Relaxed structures: CoAl

The amount of As in CoAl was varied, by putting it in place of one Al atom in cells of 32, 16 and 8 atoms. In each cell the atoms and the lattice relaxed.

CoAl (Pm-3m), relaxed in SCAN (VASP):
{"group": "Pm-3m", "cell": {"a": 2.81}, "sites": [["Al", "1b", 0.5, 0.5, 0.5], ["Co", "1a", 0, 0, 0]]}

As substituting for Al in CoAl (Pm-3m), 6.25% As, spin-polarized, relaxed in r2SCAN (VASP):
{"group": "Fm-3m", "cell": {"a": 11.317}, "sites": [["Al", "4a", 0, 0, 0], ["Al", "8c", 0.25, 0.25, 0.25], ["Al", "24d", 0, 0.25, 0.25], ["Al", "24e", 0, 0, 0.2456], ["As", "4b", 0, 0, 0.5], ["Co", "32f", 0.1229, 0.1229, 0.3771], ["Co", "32f", 0.1253, 0.1253, 0.1253]]}

As substituting for Al in CoAl (Pm-3m), 6.25% As, spin-polarized, relaxed in PBEsol (VASP):
{"group": "Fm-3m", "cell": {"a": 11.303}, "sites": [["Al", "4a", 0, 0, 0], ["Al", "8c", 0.25, 0.25, 0.25], ["Al", "24d", 0, 0.25, 0.25], ["Al", "24e", 0, 0, 0.2455], ["As", "4b", 0, 0, 0.5], ["Co", "32f", 0.1227, 0.1227, 0.3773], ["Co", "32f", 0.1255, 0.1255, 0.1255]]}

As substituting for Al in CoAl (Pm-3m), 12.5% As, spin-polarized, relaxed in r2SCAN (VASP):
{"group": "Pm-3m", "cell": {"a": 5.673}, "sites": [["Al", "1b", 0.5, 0.5, 0.5], ["Al", "3c", 0, 0.5, 0.5], ["Al", "3d", 0, 0, 0.5], ["As", "1a", 0, 0, 0], ["Co", "8g", 0.2464, 0.2464, 0.2464]]}

As substituting for Al in CoAl (Pm-3m), 12.5% As, spin-polarized, relaxed in PBEsol (VASP):
{"group": "Pm-3m", "cell": {"a": 5.663}, "sites": [["Al", "1b", 0.5, 0.5, 0.5], ["Al", "3c", 0, 0.5, 0.5], ["Al", "3d", 0, 0, 0.5], ["As", "1a", 0, 0, 0], ["Co", "8g", 0.2463, 0.2463, 0.2463]]}

As substituting for Al in CoAl (Pm-3m), 25% As, spin-polarized, relaxed in r2SCAN (VASP):
{"group": "Im-3m", "cell": {"a": 5.685}, "sites": [["Al", "6b", 0, 0, 0.5], ["As", "2a", 0, 0, 0], ["Co", "8c", 0.25, 0.25, 0.25]]}

As substituting for Al in CoAl (Pm-3m), 25% As, spin-polarized, relaxed in PBEsol (VASP):
{"group": "Im-3m", "cell": {"a": 5.673}, "sites": [["Al", "6b", 0, 0, 0.5], ["As", "2a", 0, 0, 0], ["Co", "8c", 0.25, 0.25, 0.25]]}

As substituting for Al in CoAl (Pm-3m), 25% As, spin-polarized, relaxed in LDA (Quantum ESPRESSO) (doubtful):
{"group": "Im-3m", "cell": {"a": 5.618}, "sites": [["Al", "6b", 0, 0, 0.5], ["As", "2a", 0, 0, 0], ["Co", "8c", 0.25, 0.25, 0.25]]}

As substituting for Al in CoAl (Pm-3m), 25% As, spin-polarized, relaxed in SCAN (VASP):
{"group": "Im-3m", "cell": {"a": 5.659}, "sites": [["Al", "6b", 0, 0, 0.5], ["As", "2a", 0, 0, 0], ["Co", "8c", 0.25, 0.25, 0.25]]}
